Relaxed structures: Na2PdH4

One point defect at a time was put into Na2PdH4: Na vacancy; Pd vacancy; O interstitial. The perfect cell has 28 atoms. Its lattice was held, and the atoms relaxed.

A neutral Na vacancy in Na2PdH4 (I4/mmm), 28-atom cell, spin-polarized, relaxed in r2SCAN:
{"group": "I-42m", "cell": {"a": 7.456, "c": 13.028}, "sites": [["H", "16j", 0.0236, 0.2462, 0.8778], ["H", "16j", 0.0371, 0.2572, 0.3659], ["Na", "2a", 0, 0, 0], ["Na", "4c", 0, 0.5, 0], ["Na", "4d", 0, 0.5, 0.25], ["Na", "4e", 0, 0, 0.2623], ["Pd", "8i", 0.2437, 0.2437, 0.8717]]}

A neutral Na vacancy in Na2PdH4 (I4/mmm), 28-atom cell, spin-polarized, relaxed in PBEsol:
{"group": "I-42m", "cell": {"a": 7.433, "c": 13.061}, "sites": [["H", "16j", 0.0215, 0.2458, 0.8771], ["H", "16j", 0.0372, 0.2579, 0.3667], ["Na", "2a", 0, 0, 0], ["Na", "4c", 0, 0.5, 0], ["Na", "4d", 0, 0.5, 0.25], ["Na", "4e", 0, 0, 0.2628], ["Pd", "8i", 0.2426, 0.2426, 0.8715]]}

A neutral Pd vacancy in Na2PdH4 (I4/mmm), 28-atom cell, relaxed in r2SCAN:
{"group": "Imm2", "cell": {"a": 7.456, "b": 13.028, "c": 7.456}, "sites": [["H", "2a", 0, 0, 0.2385], ["H", "2a", 0, 0, 0.8], ["H", "2b", 0, 0.5, 0.6927], ["H", "2b", 0, 0.5, 0.7942], ["H", "4c", 0.2206, 0, 0.017], ["H", "4c", 0.2213, 0.5, 0.0236], ["H", "4d", 0, 0.2624, 0.7398], ["H", "4d", 0, 0.2661, 0.2992], ["H", "8e", 0.2199, 0.264, 0.5197], ["Na", "8e", 0.2347, 0.1237, 0.2891], ["Na", "8e", 0.2365, 0.1229, 0.75], ["Pd", "2a", 0, 0, 0.0186], ["Pd", "4d", 0, 0.2652, 0.5195]]}

A neutral Pd vacancy in Na2PdH4 (I4/mmm), 28-atom cell, relaxed in PBEsol:
{"group": "Imm2", "cell": {"a": 7.433, "b": 13.061, "c": 7.433}, "sites": [["H", "2a", 0, 0, 0.2397], ["H", "2a", 0, 0, 0.7991], ["H", "2b", 0, 0.5, 0.6946], ["H", "2b", 0, 0.5, 0.7996], ["H", "4c", 0.2203, 0.5, 0.0223], ["H", "4c", 0.2215, 0, 0.0179], ["H", "4d", 0, 0.2624, 0.7403], ["H", "4d", 0, 0.2659, 0.2981], ["H", "8e", 0.2209, 0.2643, 0.5194], ["Na", "8e", 0.2348, 0.1237, 0.2884], ["Na", "8e", 0.2372, 0.1227, 0.7497], ["Pd", "2a", 0, 0, 0.019], ["Pd", "4d", 0, 0.2654, 0.5193]]}

A neutral O interstitial in Na2PdH4 (I4/mmm), 28-atom cell, relaxed in r2SCAN:
29
Lattice="5.2719 -5.2719 0 -5.2719 -5.2719 0 0 5.2719 -6.514" pbc="T T T"
O -3.74 1.26 -6.513
Na -2.64 0.017 -4.928
Na -0.007 2.576 -4.885
Na -0.069 -2.722 -4.828
Na 2.598 -0.016 -4.844
H -3.829 -3.805 -3.306
H 3.76 -3.814 -3.283
Pd -2.667 -2.645 -3.259
Pd 2.605 -2.645 -3.254
H -3.823 -1.485 -3.29
H 3.766 -1.49 -3.294
H -1.512 -3.814 -3.23
H 1.443 -3.805 -3.207
H -1.506 -1.49 -3.22
H 1.449 -1.485 -3.223
Na -0.07 -7.993 -1.686
Na 2.598 -5.288 -1.67
Na -2.641 -5.255 -1.585
Na -0.007 -2.696 -1.629
H 1.534 -8.316 -0.001
H 1.203 -6.582 0
H -1.164 -6.507 -0.001
H 4.039 -6.403 -0.001
Pd 0.05 -5.393 0
Pd 5.168 -5.326 0
H -1.047 -4.2 0
H 1.205 -4.236 0
H 4.016 -4.158 -0.001
H 0.996 -1.288 0

A neutral O interstitial in Na2PdH4 (I4/mmm), 28-atom cell, relaxed in PBEsol:
29
Lattice="5.2561 -5.2561 0 -5.2561 -5.2561 0 0 5.2561 -6.5305" pbc="T T T"
Na -2.632 0.013 -4.934
Na 2.598 -0.014 -4.861
Na -0.008 2.571 -4.904
Na -0.081 -2.71 -4.825
H -3.825 -3.796 -3.324
H 3.748 -3.805 -3.299
Pd -2.663 -2.635 -3.265
Pd 2.593 -2.635 -3.265
H -3.82 -1.473 -3.301
H 3.755 -1.478 -3.315
H -1.508 -3.805 -3.231
H 1.432 -3.796 -3.206
H -1.501 -1.478 -3.215
H 1.436 -1.473 -3.229
Na -0.081 -7.966 -1.706
Na 2.598 -5.27 -1.67
Na -2.632 -5.243 -1.596
Na -0.008 -2.685 -1.626
H 1.506 -8.27 0
H 1.208 -6.594 0
H -1.167 -6.508 0
H 4.035 -6.371 0
Pd 0.053 -5.4 0
Pd 5.174 -5.293 0
H -1.05 -4.209 0
H 1.205 -4.234 0
H 4.014 -4.129 -0.001
O -3.713 -3.995 0
H 1.01 -1.28 0
